NaFeAsO4 (R-3)

The starting structure is that of NaNiAsO4 (R-3), with Ni replaced by Fe.

Method
VASP relaxed the atoms and the lattice in PBE+U, with PBE PAW potentials (O, Na_pv, Fe_pv, As), a 520 eV cutoff, Gaussian smearing of 0.05 eV, U = 5.3 eV on Fe d and 5×5×5 k-points along the computed cell's own vectors. r2SCAN was run once at that geometry, with no U, from the same starting spins. The spins are collinear and spin–orbit coupling is left out, so no moment has an orbital part. An atom's moment is the part within a sphere round it, so the atoms' moments needn't add up to the cell's. In a test, such moments on V to Ni lay typically 0.2 to 0.4 μB from measured ordered moments. In a test, a search of spin orders like the one below ended with antiparallel spins for three in four known antiferromagnets, and with parallel ones for seven in eight ferromagnets.

Computing times, on virtual CPUs of a shared Intel Xeon server
Method | k-points | Work | Runs | Total CPU time
PBE+U (VASP) | 5×5×5 | 1 cell of 14 atoms, relaxed | 6 | 2.2 h
r2SCAN (VASP) | 5×5×5 | 1 cell of 14 atoms, fixed geometry | 1 | 17 min
A total includes any relaxation, mostly from another method's geometry, and further runs for band edges, spin states, other properties or references, whose cells and meshes can differ.

The PBE+U formation energy is against the pure elements, each relaxed by the same method but with no U on Fe. It includes the fitted corrections of Wang et al. (2021) that the Materials Project uses: −0.687 eV for each O and −2.256 eV for each Fe. In a test on known compounds, such values lay typically 0.05 eV per atom from measured enthalpies, and over 0.18 in one case of ten. It doesn't show whether the crystal is stable against other compounds.

Results
Net spin moment of the 14-atom cell: PBE+U gives 8.00 μB, r2SCAN gives 8.00 μB
Formation energy: PBE+U gives −1.732 eV/atom
Volume: PBE+U gives 14.49 Å³ per atom

In PBE+U the state given has parallel spins, and a gap at the computed k-points. Its spins started with sizes of 5 μB on Fe. The crystal was first relaxed from a start with parallel spins, and two other patterns of signs were then tried at that geometry. The first state is the one given. The nearest other had antiparallel spins that cancel, and lay within 1 meV per atom of Fe of it, above or below. So small a difference leaves the true order open. The relaxation kept the symmetry of the atoms and their starting spins. Any distortions of under 0.02 Å were then averaged out.

Structure
The crystal is trigonal (R-3). Its 14-atom cell in POSCAR format:
NaFeAsO4
1.0
2.5516 4.4195 0
-2.5516 4.4195 0
0 -2.9463 8.9933
O Na Fe As
8 2 2 2
Direct
0.1301 0.1301 0.3903
0.8699 0.8699 0.6097
0.3764 0.7295 0.1398
0.6236 0.2705 0.8602
0.7295 0.034 0.1398
0.034 0.3764 0.1398
0.966 0.6236 0.8602
0.2705 0.966 0.8602
0.7871 0.7871 0.3614
0.2129 0.2129 0.6386
0.6634 0.6634 0.9902
0.3366 0.3366 0.0098
0.0677 0.0677 0.2031
0.9323 0.9323 0.7969

Spin moments in μB, in the same order of atoms:
PBE+U: 0.01 0.01 0.05 0.05 0.05 0.05 0.05 0.05 0.00 0.00 3.78 3.78 0.00 0.00
r2SCAN: 0.02 0.02 0.08 0.08 0.08 0.08 0.08 0.08 0.00 0.00 3.66 3.66 0.01 0.01